Relaxed structures: Ag2Cr2TiSe6

Films of Ag2Cr2TiSe6 with (10-10) faces were cut to different thicknesses. Each has the bulk's composition, and bare surfaces. Indices refer to the conventional cell of the ordered crystal (P-31m). The in-plane lattice was held at the bulk's, and all atoms relaxed.

Ag2Cr2TiSe6 (P-31m), spin-polarized, relaxed in r2SCAN:
{"group": "P-31m", "cell": {"a": 6.367, "c": 6.619}, "sites": [["Ag", "2c", "1/3", "2/3", 0], ["Cr", "2d", "1/3", "2/3", 0.5], ["Se", "6k", 0, 0.3322, 0.2826], ["Ti", "1b", 0, 0, 0.5]]}

The (10-10) surface of Ag2Cr2TiSe6 (P-31m), 5.4 Å film, spin-polarized, relaxed in r2SCAN:
11
Lattice="6.6189 0 0 0 6.3667 0 0 0 16.6169" pbc="T T F"
Se 2.024 0.245 6.373
Se 4.595 2.938 6.373
Ag 0 4.775 6.625
Cr 3.309 4.775 7.087
Ti 3.309 1.592 8.308
Se 1.648 3.441 8.308
Se 4.971 6.109 8.308
Cr 3.309 4.775 9.53
Ag 0 4.775 9.992
Se 2.024 0.245 10.243
Se 4.595 2.938 10.243

The (10-10) surface of Ag2Cr2TiSe6 (P-31m), 5.4 Å film, spin-polarized, relaxed in PBEsol:
11
Lattice="6.4968 0 0 0 6.2565 0 0 0 16.6169" pbc="T T F"
Se 1.989 0.232 6.361
Se 4.507 2.896 6.361
Ag 0 4.692 6.631
Cr 3.248 4.692 7.135
Ti 3.248 1.564 8.308
Se 1.588 3.402 8.308
Se 4.908 5.983 8.308
Cr 3.248 4.692 9.482
Ag 0 4.692 9.986
Se 1.989 0.232 10.256
Se 4.507 2.896 10.256

The (10-10) surface of Ag2Cr2TiSe6 (P-31m), 10.8 Å film, spin-polarized, relaxed in r2SCAN:
22
Lattice="6.6189 0 0 0 6.3667 0 0 0 22.0352" pbc="T T F"
Se 1.923 0.293 6.237
Se 4.696 2.89 6.237
Ag 0 4.775 6.831
Cr 3.309 4.775 6.869
Ti 3.309 1.592 7.857
Se 1.843 3.607 8.384
Se 4.776 5.943 8.384
Se 1.934 0.538 9.989
Se 4.684 2.645 9.989
Cr 3.309 4.775 10.21
Ag 0 4.775 10.476
Ag 0 1.592 11.559
Cr 3.309 1.592 11.825
Se 1.934 3.721 12.046
Se 4.684 5.829 12.046
Se 1.843 0.424 13.651
Se 4.776 2.759 13.651
Ti 3.309 4.775 14.178
Ag 0 1.592 15.204
Cr 3.309 1.592 15.167
Se 1.923 3.477 15.798
Se 4.696 6.074 15.798

The (10-10) surface of Ag2Cr2TiSe6 (P-31m), 16.3 Å film, spin-polarized, relaxed in r2SCAN:
33
Lattice="6.6189 0 0 0 6.3667 0 0 0 27.4536" pbc="T T F"
Se 1.92 0.304 6.207
Se 4.699 2.88 6.207
Ag 0 4.775 6.75
Cr 3.309 4.775 6.802
Ti 3.309 1.592 7.85
Se 1.843 3.61 8.32
Se 4.776 5.94 8.32
Se 1.925 0.548 9.983
Se 4.693 2.636 9.983
Cr 3.309 4.775 10.13
Ag 0 4.775 10.206
Ag 0 1.592 11.745
Cr 3.309 1.592 11.872
Se 1.87 3.708 11.918
Se 4.749 5.842 11.918
Se 1.857 0.527 13.727
Se 4.762 2.657 13.727
Ti 3.309 4.775 13.727
Se 1.87 3.708 15.536
Se 4.749 5.842 15.536
Cr 3.309 1.592 15.582
Ag 0 1.592 15.709
Ag 0 4.775 17.248
Cr 3.309 4.775 17.324
Se 1.925 0.548 17.47
Se 4.693 2.636 17.47
Se 1.843 3.61 19.134
Se 4.776 5.94 19.134
Ti 3.309 1.592 19.603
Ag 0 4.775 20.703
Cr 3.309 4.775 20.652
Se 1.92 0.304 21.247
Se 4.699 2.88 21.247

The (10-10) surface of Ag2Cr2TiSe6 (P-31m), 16.3 Å film, spin-polarized, relaxed in PBEsol:
33
Lattice="6.4968 0 0 0 6.2565 0 0 0 27.4536" pbc="T T F"
Se 1.871 0.255 6.281
Se 4.625 2.873 6.281
Ag 0 4.692 6.835
Cr 3.248 4.692 6.98
Ti 3.248 1.564 7.907
Se 1.78 3.539 8.443
Se 4.717 5.846 8.443
Se 1.898 0.544 10.043
Se 4.598 2.584 10.043
Ag 0 4.692 10.241
Cr 3.248 4.692 10.214
Ag 0 1.564 11.753
Cr 3.248 1.564 11.921
Se 1.804 3.637 11.952
Se 4.693 5.747 11.952
Se 1.786 0.527 13.727
Se 4.711 2.601 13.727
Ti 3.248 4.692 13.727
Cr 3.248 1.564 15.532
Se 1.804 3.637 15.501
Se 4.693 5.747 15.501
Ag 0 1.564 15.7
Ag 0 4.692 17.213
Cr 3.248 4.692 17.24
Se 1.898 0.544 17.411
Se 4.598 2.584 17.411
Se 1.78 3.539 19.011
Se 4.717 5.846 19.011
Ti 3.248 1.564 19.547
Cr 3.248 4.692 20.474
Ag 0 4.692 20.619
Se 1.871 0.255 21.173
Se 4.625 2.873 21.173
